CsRbSn2O3 (R-3m)

The starting structure is a calculated one, made by putting other elements into a structure from the Materials Project or the Crystallography Open Database and relaxing it with the learned potential PET-OMat.

r2SCAN: meta-GGA DFT (our DFT code), gave the structure
G0W0@HSE06: many-body GW (VASP), at the r2SCAN geometry
PBEsol: plane-wave DFT (our DFT code), relaxed for itself

Computing times, on virtual CPUs of a shared AMD EPYC server
Method | k-points | One run
r2SCAN (our DFT code) | 5×5×5 | 22 s on 1 CPU
PBEsol (our DFT code) | 5×5×5 | 21 s on 1 CPU
r2SCAN-L (VASP) | 5×5×5 | not given
r2SCAN+rVV10 (our DFT code) | 5×5×5 | 60 s on 1 CPU
HSE06 (VASP) | 3×3×3 | not given
DD-r2SCANH (VASP) | 3×3×3 | not given
G0W0@HSE06 (VASP) | 3×3×3 | not given
QSGW (VASP) | 2×2×2 | not given
One run is the wall time to compute the 7-atom cell from scratch, at fixed geometry with those k-points, plus any analysis of its bands, orbitals and charges, which differs between methods. One run of DD-r2SCANH (VASP) leaves out the run for its permittivity.

The G0W0@HSE06 gap is rough, as its basis and k-mesh aren't fully converged.

{"space_group": "R-3m (No. 166, hexagonal axes)", "abc_angstrom": [6.139, 6.139, 16.147], "angles": [90, 90, 120], "sites": [["O", "9d", 0, 0.5, 0.5], ["Rb", "3b", 0, 0, 0.5], ["Sn", "6c", 0, 0, 0.2306], ["Cs", "3a", 0, 0, 0]]}

Cs has 6 O at 3.22 Å; Rb has 6 O at 3.07 Å; Sn has 3 O at 2.05 Å.

Property | r2SCAN | G0W0@HSE06 | PBEsol
Band gap (eV) | 1.41 | 2.46 | 0.97
Formation energy (eV/atom) | −1.570 | n/a | −1.464
Volume per atom (Å³) | 25.10 | n/a | 24.45
Mean static permittivity | 9.0 | n/a | n/a
Bulk modulus (GPa) | n/a | n/a | 24
Harmonic-mean electron mass (m_e) | 0.325 | n/a | 0.281

In r2SCAN the gap is direct; the valence edge is mainly O p, Sn p and Sn s; the conduction edge is mainly Sn p. QSGW tends to overestimate gaps. The self-consistent QSGW in the program VASP gives a band gap of 2.89 eV.

At 0 K, r2SCAN finds no imaginary vibration at the zone centre, though the machine-learned potential SevenNet-l3i5 finds a vibration that is very soft or unstable.